Relaxed structures: HfSnPt2Se8

In HfSnPt2Se8, every Se atom was replaced by S or Te. Each began in the structure of HfSnPt2Se8, and the atoms and the lattice relaxed within its symmetry.

HfSnPt2Se8 (C2/m), relaxed in rev-vdW-DF2 (VASP):
{"group": "C2/m", "cell": {"a": 23.144, "b": 3.773, "c": 6.646, "beta": 106.58}, "sites": [["Hf", "2d", 0, 0.5, 0.5], ["Pt", "4i", 0.2499, 0, 0.2493], ["Se", "4i", 0.0716, 0, 0.7272], ["Se", "4i", 0.0724, 0.5, 0.2496], ["Se", "4i", 0.1924, 0, 0.5248], ["Se", "4i", 0.1924, 0.5, 0.0241], ["Sn", "2a", 0, 0, 0]]}

HfSnPt2S8 (C2/m), relaxed in r2SCAN+rVV10 (VASP):
{"group": "C2/m", "cell": {"a": 23.19, "b": 3.587, "c": 6.237, "beta": 104.99}, "sites": [["Hf", "2d", 0, 0.5, 0.5], ["Pt", "4i", 0.2499, 0.5, 0.7498], ["S", "4i", 0.066, 0.5, 0.8992], ["S", "4i", 0.0661, 0, 0.4047], ["S", "4i", 0.1961, 0, 0.8653], ["S", "4i", 0.1963, 0.5, 0.3652], ["Sn", "2a", 0, 0, 0]]}

HfSnPt2S8 (C2/m), relaxed in rev-vdW-DF2 (VASP):
{"group": "C2/m", "cell": {"a": 22.48, "b": 3.603, "c": 6.302, "beta": 105.93}, "sites": [["Hf", "2d", 0, 0.5, 0.5], ["Pt", "4i", 0.2499, 0.5, 0.7497], ["S", "4i", 0.0688, 0, 0.41], ["S", "4i", 0.0691, 0.5, 0.8977], ["S", "4i", 0.1943, 0, 0.8631], ["S", "4i", 0.1944, 0.5, 0.3633], ["Sn", "2a", 0, 0, 0]]}

HfSnPt2Te8 (C2/m), relaxed in rev-vdW-DF2 (VASP):
{"group": "C2/m", "cell": {"a": 24.007, "b": 4.036, "c": 7.242, "beta": 106.48}, "sites": [["Hf", "2d", 0, 0.5, 0.5], ["Pt", "4i", 0.2499, 0, 0.2486], ["Sn", "2a", 0, 0, 0], ["Te", "4i", 0.075, 0, 0.7258], ["Te", "4i", 0.0776, 0.5, 0.2622], ["Te", "4i", 0.1918, 0.5, 0.0254], ["Te", "4i", 0.1919, 0, 0.5249]]}

HfSnPt2S8 (C2/m), held on the lattice of HfSnPt2Se8, relaxed in r2SCAN+rVV10 (VASP):
{"group": "C2/m", "cell": {"a": 23.902, "b": 3.747, "c": 6.564, "beta": 105.72}, "sites": [["Hf", "2d", 0, 0.5, 0.5], ["Pt", "4i", 0.2499, 0.5, 0.7498], ["S", "4i", 0.0611, 0, 0.4007], ["S", "4i", 0.0615, 0.5, 0.8954], ["S", "4i", 0.2011, 0, 0.8692], ["S", "4i", 0.2012, 0.5, 0.3692], ["Sn", "2a", 0, 0, 0]]}

HfSnPt2S8 (C2/m), held on the lattice of HfSnPt2Se8, relaxed in rev-vdW-DF2 (VASP):
{"group": "C2/m", "cell": {"a": 23.145, "b": 3.773, "c": 6.646, "beta": 106.58}, "sites": [["Hf", "2d", 0, 0.5, 0.5], ["Pt", "4i", 0.2499, 0.5, 0.7501], ["S", "4i", 0.0638, 0, 0.7207], ["S", "4i", 0.0644, 0.5, 0.2355], ["S", "4i", 0.1997, 0, 0.5324], ["S", "4i", 0.1997, 0.5, 0.0324], ["Sn", "2a", 0, 0, 0]]}
